Crystal record: Pb4GeSn3 (Amm2)

This crystal was built from Si4GeSn3 (Amm2; itself made from Si by substitution) by replacing Si by Pb.

Structure relaxed by r2SCAN in our DFT code. Relaxed separately: PBEsol (our DFT code), the hybrid HISS+SOC (our DFT code) and the machine-learned potential MACE-MPA-0.

Computing times, on virtual CPUs of a shared AMD EPYC server
Method | k-points | One run
r2SCAN (our DFT code) | 8×5×5 | 2.1 min on 1 CPU
PBEsol (our DFT code) | 8×5×5 | 81 s on 1 CPU
HLE17 (VASP) | 8×5×5 | not given
r2SCAN+rVV10 (our DFT code) | 8×5×5 | 60 s on 1 CPU
HSE06 (our DFT code) | 8×5×5 | 69 s on 8 CPUs
HSE06 (VASP) | 5×3×3 | not given
HISS+SOC (our DFT code) | 8×5×5 | 5.6 min on 16 CPUs
MACE-MPA-0 | n/a | under 1 s on 1 CPU
One run is the wall time to compute the 8-atom cell from scratch, at fixed geometry with those k-points, plus any analysis of its bands, orbitals and charges, which differs between methods.

HISS+SOC tends to make a metal's bands too wide and its moments too large, so a GGA is often nearer to measurement. HISS is a doubly range-separated hybrid on PBE, with exact exchange only at middle range. The density of states is a broadened average over interpolated bands, and can be 20% or more from the value at the Fermi level itself.

Property | r2SCAN | PBEsol | HISS+SOC | MACE-MPA-0
Formation energy (eV/atom) | 0.143 | 0.208 | n/a | 0.182
Volume per atom (Å³) | 36.89 | 36.36 | 35.84 | 37.40
Bulk modulus (GPa) | n/a | 36 | n/a | 30
Density of states at E_F (states/eV per atom) | 0.17 | 0.20 | 0.08 | n/a
Highest phonon at Γ (cm⁻¹) | 189 | n/a | n/a | 182

It has no band gap in r2SCAN, and the states at the Fermi level are mainly Pb p and Sn p. It has none in HSE06 or HISS+SOC either.

At 0 K, r2SCAN finds no imaginary vibration at the zone centre, though MACE-MPA-0 finds a vibration that is very soft or unstable. In r2SCAN it is unstable against its elements.

The crystal is orthorhombic (Amm2). Its primitive cell in fractional coordinates:
a, b, c = 4.702, 8.187, 8.187 Å; α, β, γ = 69.45°, 90°, 90°
Pb 0 0.2627 0.2627
Pb 0 0.3692 0.8728
Pb 0 0.8728 0.3692
Pb 0 0.7528 0.7528
Ge 0.5 0.3784 0.3784
Sn 0.5 0.253 0.7327
Sn 0.5 0.7327 0.253
Sn 0.5 0.8785 0.8785